Relaxed structures: MgZnSiO4

One point defect at a time was put into MgZnSiO4: Si vacancy (site 1 of 2); Si vacancy (site 2 of 2). The perfect cell has 28 atoms. Its lattice was held, and the atoms relaxed.

A neutral Si vacancy (site 2 of 2) in MgZnSiO4 (Cm), 28-atom cell, spin-polarized, relaxed in PBEsol (VASP):
27
Lattice="0 -6.0074 0 5.7327 0 4.0799 -4.2512 0 6.0623" pbc="T T T"
Si -0.34 -3.004 0.743
O -0.846 -4.312 1.615
O -0.846 -1.695 1.615
Mg 2.709 0 1.937
O 2.065 -4.333 2.862
O 2.065 -1.674 2.862
O 4.257 0 3.264
Zn 0.185 -4.439 3.359
O 4.379 -3.004 3.405
Zn 0.185 -1.568 3.359
Si 2.63 -3.004 3.621
O -0.789 -3.004 4.148
O -0.071 0 4.401
O 2.361 -3.004 5.181
Mg 3.886 0 5.193
Si 0.428 0 5.953
O 2.073 0 6.013
Mg -1.164 -3.004 6.051
O -3.117 -3.004 6.227
O -3.073 0 6.615
O -0.23 -4.708 6.76
Mg 3.424 -3.004 6.813
O -0.23 -1.3 6.76
O 2.698 -4.573 7.76
O 2.698 -1.434 7.76
Zn 1.013 -4.636 8.473
Zn 1.013 -1.372 8.473
